Relaxed structures: Au2SnSb

Films of Au2SnSb with (11-20) faces were cut to different thicknesses. Each has the bulk's composition, and bare surfaces. Indices refer to the conventional cell of the ordered crystal (R3m). The in-plane lattice was held at the bulk's, and all atoms relaxed.

Au2SnSb (R3m), relaxed in PBEsol (our DFT code):
{"group": "R3m", "cell": {"a": 4.138, "c": 18.675}, "sites": [["Au", "3a", 0, 0, 0.0013], ["Au", "3a", 0, 0, 0.1634], ["Sb", "3a", 0, 0, 0.5855], ["Sn", "3a", 0, 0, 0.4132]]}

Au2SnSb (R3m), relaxed in r2SCAN (VASP):
{"group": "R3m", "cell": {"a": 4.185, "c": 18.698}, "sites": [["Au", "3a", 0, 0, 0.001], ["Au", "3a", 0, 0, 0.1636], ["Sb", "3a", 0, 0, 0.5854], ["Sn", "3a", 0, 0, 0.4135]]}

The (11-20) surface of Au2SnSb (R3m), 4.1 Å film, relaxed in PBEsol (our DFT code):
8
Lattice="6.6692 0.0005 0 -2.5673 6.6907 0 0 0 15.0689" pbc="T T F"
Sb 4.814 0.552 5.991
Sn -0.651 5.834 6.344
Au 5.265 3.176 7.106
Au 1.626 4.914 7.499
Au 2.909 1.569 7.57
Au 3.982 6.521 7.963
Sn 0.632 2.488 8.725
Sb 3.53 3.898 9.078

The (11-20) surface of Au2SnSb (R3m), 6.2 Å film, relaxed in PBEsol (our DFT code):
12
Lattice="6.6692 0.0005 0 -2.5673 6.6907 0 0 0 17.1378" pbc="T T F"
Sn -1.114 6.007 6.203
Sb 4.853 0.645 6.75
Au -1.059 3.294 6.756
Au 1.349 4.775 6.833
Au 0.136 0.064 8.569
Au 2.847 0.484 8.569
Sn 0.982 2.664 8.569
Sb 3.698 4.082 8.569
Au 1.349 4.775 10.305
Sb 4.853 0.645 10.388
Au -1.059 3.294 10.381
Sn -1.114 6.007 10.935

The (11-20) surface of Au2SnSb (R3m), 6.2 Å film, relaxed in r2SCAN (VASP):
12
Lattice="6.6844 -0.0233 0 -2.597 6.768 0 0 0 17.1378" pbc="T T F"
Sn -1.11 6.068 6.197
Sb 4.844 0.62 6.73
Au -1.101 3.33 6.747
Au 1.352 4.791 6.768
Au 0.127 0.086 8.569
Au 2.852 0.487 8.569
Sn 0.971 2.717 8.569
Sb 3.707 4.147 8.569
Sb 4.844 0.62 10.408
Au -1.101 3.33 10.39
Au 1.352 4.791 10.37
Sn -1.11 6.068 10.941

The (11-20) surface of Au2SnSb (R3m), 8.3 Å film, relaxed in PBEsol (our DFT code):
16
Lattice="6.6692 0.0005 0 -2.5673 6.6907 0 0 0 19.2067" pbc="T T F"
Sb 4.708 0.487 6.285
Sn -0.627 5.704 6.397
Au 5.408 3.067 6.566
Au 2.719 1.175 8.149
Au -2.529 6.682 8.232
Au 1.527 5.314 8.262
Sn 0.473 2.821 8.73
Sb 3.759 3.701 8.671
Sb 5.042 0.355 10.536
Sn -0.81 6.166 10.477
Au 2.811 1.968 10.944
Au -1.245 3.337 10.974
Au 1.436 4.52 11.057
Au 4.124 6.412 12.641
Sn 0.656 2.359 12.81
Sb 3.424 3.833 12.921

The (11-20) surface of Au2SnSb (R3m), 8.3 Å film, relaxed in r2SCAN (VASP):
16
Lattice="6.6844 -0.0233 0 -2.597 6.768 0 0 0 19.2067" pbc="T T F"
Sb 4.741 0.505 6.276
Sn -0.644 5.793 6.36
Au 5.408 3.121 6.501
Au 2.678 1.164 8.107
Au 1.557 5.331 8.192
Au -2.557 6.757 8.273
Sb 3.733 3.643 8.619
Sn 0.453 2.876 8.678
Sn -0.845 6.26 10.528
Sb 5.031 0.259 10.587
Au -1.258 3.373 10.934
Au 2.856 1.947 11.014
Au 1.38 4.548 11.1
Au 4.11 6.505 12.706
Sn 0.655 2.409 12.847
Sb 3.443 3.889 12.931

The (11-20) surface of Au2SnSb (R3m), 10.3 Å film, relaxed in PBEsol (our DFT code):
20
Lattice="6.6692 0.0005 0 -2.5673 6.6907 0 0 0 21.2756" pbc="T T F"
Sb 4.639 0.525 6.13
Sn -0.69 5.738 6.39
Au 5.244 3.114 6.498
Au 1.654 5.393 8.05
Au 2.681 1.103 8.21
Au 0.029 0.011 8.301
Sn 0.534 2.847 8.385
Sb 3.68 3.601 8.762
Sb 5.087 0.443 10.638
Au -1.033 3.245 10.638
Au 1.571 4.381 10.638
Sn -0.773 6.265 10.638
Sb 3.68 3.601 12.513
Sn 0.534 2.847 12.89
Au 0.029 0.011 12.974
Au 2.681 1.103 13.065
Au 1.654 5.393 13.226
Au 5.244 3.114 14.777
Sn -0.69 5.738 14.886
Sb 4.639 0.525 15.146

The (11-20) surface of Au2SnSb (R3m), 10.3 Å film, relaxed in r2SCAN (VASP):
20
Lattice="6.6844 -0.0233 0 -2.597 6.768 0 0 0 21.2756" pbc="T T F"
Sb 4.373 0.486 5.906
Sn -0.769 5.709 6.437
Au 5.197 2.992 6.463
Au 1.734 5.505 7.94
Au 2.655 1.178 8.101
Sn 0.524 2.927 8.338
Au -2.455 6.69 8.476
Sb 3.659 3.655 8.782
Sb 5.164 0.463 10.638
Au -1.013 3.301 10.638
Au 1.593 4.46 10.638
Sn -0.496 6.479 10.638
Sb 3.659 3.655 12.493
Au -2.455 6.69 12.799
Sn 0.524 2.927 12.937
Au 2.655 1.178 13.175
Au 1.734 5.505 13.336
Au 5.197 2.992 14.813
Sn -0.769 5.709 14.838
Sb 4.373 0.486 15.37
